Relaxed structures: Hf2PS2Cl

Sheets with different numbers of (100) layers were taken from layered Hf2PS2Cl, stacked as in the bulk. Indices refer to the conventional cell of the ordered crystal (Pm). On the hexagonal axes of the simpler crystal in which P and Cl aren't told apart, (100) is of the type {0001}. Each sheet stands free in vacuum, and its atoms and in-plane lattice relaxed.

A sheet of Hf2PS2Cl (Pm), 1 layer, relaxed in PBE+D3(BJ) (GPAW):
6
Lattice="3.6489 0 0 0 6.3368 0 0 0 15.9854" pbc="T T F"
Cl 0 1.04 6.49
P 1.824 4.281 6.51
Hf 0 3.266 7.979
Hf 1.824 6.217 8.057
S 1.824 2.064 9.354
S 0 5.31 9.494

A sheet of Hf2PS2Cl (Pm), 2 layers, relaxed in PBE+D3(BJ) (GPAW):
12
Lattice="3.6394 0 0 0 6.3237 0 0 0 21.7262" pbc="T T F"
Cl 0 1.046 6.465
P 1.82 4.277 6.486
Hf 0 3.266 7.956
Hf 1.82 6.211 8.035
S 1.82 2.069 9.341
S 0 5.298 9.474
Cl 0 1.088 12.259
P 1.82 4.316 12.265
Hf 0 3.302 13.739
Hf 1.82 6.253 13.814
S 1.82 2.11 15.122
S 0 5.346 15.254

A sheet of Hf2PS2Cl (Pm), 4 layers, relaxed in PBE+D3(BJ) (GPAW):
24
Lattice="3.6351 0 0 0 6.3177 0 0 0 33.2078" pbc="T T F"
Cl 0 1.052 6.471
P 1.818 4.28 6.491
Hf 0 3.269 7.963
Hf 1.818 6.213 8.042
S 1.818 2.074 9.349
S 0 5.299 9.482
Cl 0 1.098 12.241
P 1.818 4.32 12.246
Hf 0 3.311 13.718
Hf 1.818 6.259 13.795
S 1.818 2.12 15.106
S 0 5.343 15.233
Cl 0 1.142 17.98
P 1.818 4.364 17.985
Hf 0 3.355 19.457
Hf 1.818 6.304 19.533
S 1.818 2.165 20.845
S 0 5.388 20.972
Cl 0 1.185 23.732
P 1.818 4.41 23.736
Hf 0 3.396 25.212
Hf 1.818 0.028 25.287
S 1.818 2.206 26.597
S 0 5.438 26.729
